Computed properties of H4ScNF4 (I4/mcm)

H4ScNF4 was modelled from H4GaNF4 (I4/mcm) by replacing Ga by Sc.

Method
The geometry is from PBE+D3(BJ) (VASP, 520 eV cutoff) under symmetry constraints. Single-point runs followed with the hybrid PBE0 (VASP). Values from the machine-learned potential PET-MAD-S 1.6+D3(BJ) follow a separate relaxation.

Computing times, on virtual CPUs of a shared server
Method | k-points | One run
PBE+D3(BJ) (VASP) | 4×4×4 | 4.2 min on 1 CPU
r2SCAN+rVV10 (VASP) | 4×4×4 | 27 min on 2 CPUs
PBE0 (VASP) | 2×2×2 | 5.4 min on 2 CPUs
PET-MAD-S 1.6+D3(BJ) | n/a | 1 s on 1 CPU
One run is the wall time to compute the 20-atom cell from scratch, at fixed geometry with those k-points, plus any analysis of its bands, orbitals and charges, which differs between methods.

A machine-learned potential finds that this structure, once disturbed, distorts and gains at least 29 meV per atom.

Properties
Property | Method and value
Band gap (eV) | PBE+D3(BJ) gives 6.05, PBE0 gives 8.89
Formation energy (eV/atom) | PBE+D3(BJ) gives −2.129, PET-MAD-S 1.6+D3(BJ) gives −2.249
Volume per atom (Å³) | PBE+D3(BJ) gives 10.23, PET-MAD-S 1.6+D3(BJ) gives 9.98
Harmonic-mean electron mass (m_e) | PBE+D3(BJ) gives 0.607

In PBE+D3(BJ) the gap is direct; the valence edge is mainly F p; the conduction edge is mainly N s and F s.

Stability
At 0 K, PET-MAD-S 1.6+D3(BJ) finds it unstable, with imaginary vibration at the zone centre (down to 494i cm⁻¹).

Structure
data_H4ScNF4
_symmetry_space_group_name_H-M 'I4/mcm'
_symmetry_Int_Tables_number 140
_cell_length_a 5.521
_cell_length_b 5.521
_cell_length_c 13.429
_cell_angle_alpha 90
_cell_angle_beta 90
_cell_angle_gamma 90
loop_
_atom_site_label
_atom_site_fract_x
_atom_site_fract_y
_atom_site_fract_z
H1 0.3927 0.1073 0.2054
N1 0 0.5 0.25
F1 0.3232 0.1768 0
F2 0 0 0.1484
Sc1 0 0 0

Sc has 6 F at 1.99 to 2.03 Å.